Cu2CoSiO4 (Pmn21)

The starting structure is that of Li2MgGeO4 (Pmn21), with Mg replaced by Co, Li replaced by Cu, and Ge replaced by Si.

Method
VASP relaxed the atoms and the lattice in PBE+U, with PBE PAW potentials (O, Si, Co, Cu), a 520 eV cutoff, Gaussian smearing of 0.05 eV, U = 3.32 eV on Co d and 4×4×5 k-points along the computed cell's own vectors. r2SCAN was run once at that geometry, with no U, from the same starting spins. The spins are collinear and spin–orbit coupling is left out, so no moment has an orbital part. An atom's moment is the part within a sphere round it, so the atoms' moments needn't add up to the cell's. In a test, such moments on V to Ni lay typically 0.2 to 0.4 μB from measured ordered moments. In a test, a search of spin orders like the one below ended with antiparallel spins for three in four known antiferromagnets, and with parallel ones for seven in eight ferromagnets.

Computing times, on virtual CPUs of a shared Intel Xeon server
Method | k-points | Work | Runs | Total CPU time
PBE+U (VASP) | 4×4×5 | 1 cell of 16 atoms, relaxed | 4 | 54 min
r2SCAN (VASP) | 4×4×5 | 1 cell of 16 atoms, fixed geometry | 1 | 30 min
A total includes any relaxation, mostly from another method's geometry, and further runs for band edges, spin states, other properties or references, whose cells and meshes can differ.

The PBE+U formation energy is against the pure elements, each relaxed by the same method but with no U on Co. It includes the fitted corrections of Wang et al. (2021) that the Materials Project uses: −0.687 eV for each O and −1.638 eV for each Co. In a test on known compounds, such values lay typically 0.05 eV per atom from measured enthalpies, and over 0.18 in one case of ten. It doesn't show whether the crystal is stable against other compounds.

Structure
The crystal is orthorhombic (Pmn21). Its 16-atom cell in POSCAR format:
Cu2CoSiO4
1.0
6.349 0 0
0 5.6548 0
0 0 5.1505
O Si Co Cu
8 2 2 4
Direct
0 0.3677 0.9067
0.5 0.6323 0.4067
0.7881 0.7818 0.909
0.7119 0.2182 0.409
0.2881 0.2182 0.409
0.2119 0.7818 0.909
0 0.6424 0.3398
0.5 0.3576 0.8398
0 0.641 0.0153
0.5 0.359 0.5153
0 0.3254 0.5186
0.5 0.6746 0.0186
0.7886 0.887 0.4771
0.7114 0.113 0.9771
0.2886 0.113 0.9771
0.2114 0.887 0.4771

Spin moments in μB, in the same order of atoms:
PBE+U: 0.04 0.04 0.04 0.04 0.04 0.04 0.04 0.04 0.01 0.01 2.67 2.67 0.04 0.04 0.04 0.04
r2SCAN: 0.06 0.06 0.05 0.05 0.05 0.05 0.05 0.05 0.01 0.01 2.62 2.62 0.05 0.05 0.05 0.05

Results
Net spin moment of the 16-atom cell: PBE+U gives 6.00 μB, r2SCAN gives 6.00 μB
Formation energy: PBE+U gives −1.657 eV/atom
Volume: PBE+U gives 11.56 Å³ per atom

In PBE+U the state given has parallel spins, and a gap at the computed k-points. Its spins started with sizes of 4 μB on Co and 1 μB on Cu. The crystal was first relaxed from a start with parallel spins, and one other pattern of signs was then tried at that geometry. The first state is the one given. The other had antiparallel spins that cancel, and lay within 1 meV per atom of Co of it, above or below. So small a difference leaves the true order open. The relaxation kept the symmetry of the atoms and their starting spins. Any distortions of under 0.02 Å were then averaged out.